Relaxed structures: Ca6MnN5

One point defect at a time was put into Ca6MnN5: N interstitial; Ca interstitial; F interstitial. The perfect cell has 24 atoms. Its lattice was held, and the atoms relaxed.

Ca6MnN5 (P63/mcm), spin-polarized, relaxed in PBEsol (VASP):
{"group": "P6_3/mcm", "cell": {"a": 6.155, "c": 12.196}, "sites": [["Ca", "12k", 0, 0.3936, 0.6186], ["Mn", "2a", 0, 0, 0.25], ["N", "4d", "1/3", "2/3", 0], ["N", "6g", 0, 0.2863, 0.25]]}

A neutral N interstitial in Ca6MnN5 (P63/mcm), 24-atom cell, spin-polarized, relaxed in PBEsol (VASP):
25
Lattice="6.1551 0 0 -3.0775 5.3305 0 0 0 12.1959" pbc="T T T"
N -0.014 0.023 0.97
Ca 3.676 0.024 1.342
Ca 1.218 2.158 1.342
Ca -1.859 3.219 1.342
Mn -0.014 0.023 2.679
N 1.669 0.023 3.219
N -0.855 1.48 3.219
N 2.222 3.896 3.219
Ca 3.763 0.023 4.595
Ca 1.175 2.083 4.595
Ca -1.902 3.294 4.596
N 3.064 1.8 6.066
N -0.014 3.577 6.066
Ca 2.475 0.024 7.508
Ca -1.257 2.177 7.509
Ca 1.819 3.199 7.508
Mn -0.012 0.02 8.977
N 4.398 0.024 9.123
N 0.857 1.534 9.123
N -2.219 3.843 9.124
Ca 2.252 0.025 10.766
Ca -1.147 1.986 10.765
Ca 1.929 3.392 10.766
N 3.063 1.801 12.15
N -0.014 3.577 12.15

A neutral Ca interstitial in Ca6MnN5 (P63/mcm), 24-atom cell, spin-polarized, relaxed in PBEsol (VASP):
25
Lattice="6.1551 0 0 -3.0775 5.3305 0 0 0 12.1959" pbc="T T T"
Ca -0.536 0.929 0.082
Ca -1.905 3.3 1.351
Ca 1.421 2.275 1.609
Ca 0.397 5.237 1.609
N -0.912 1.579 2.653
Mn -0.036 0.063 2.956
N 1.742 0.077 3.131
N 2.14 3.86 3.131
Ca -1.891 3.275 4.535
Ca 3.731 0.009 4.65
Ca 1.204 2.104 4.65
N 3.06 1.814 6.032
N -0.023 3.588 6.032
Ca -1.22 2.113 7.381
Ca 2.373 0.037 7.505
Ca 1.859 3.294 7.505
N -2.267 3.926 8.822
Mn -0.062 0.107 9.156
N 4.313 0.129 9.161
N 0.809 1.659 9.161
Ca -1.418 2.456 10.3
Ca 2.48 0.042 10.698
Ca 1.801 3.204 10.698
N 3.263 1.662 12.145
N 0.007 3.335 12.145

A neutral F interstitial in Ca6MnN5 (P63/mcm), 24-atom cell, spin-polarized, relaxed in PBEsol (VASP):
{"group": "P-6", "cell": {"a": 6.155, "c": 12.196}, "sites": [["Ca", "6l", 0.3328, 0.2731, 0.1308], ["Ca", "6l", 0.3361, 0.0832, 0.3707], ["F", "1f", "2/3", "1/3", 0.5], ["Mn", "1c", "1/3", "2/3", 0], ["Mn", "1d", "1/3", "2/3", 0.5], ["N", "2g", 0, 0, 0.2504], ["N", "2i", "2/3", "1/3", 0.2459], ["N", "3j", 0.0481, 0.3804, 0], ["N", "3k", 0.1058, 0.7455, 0.5]]}
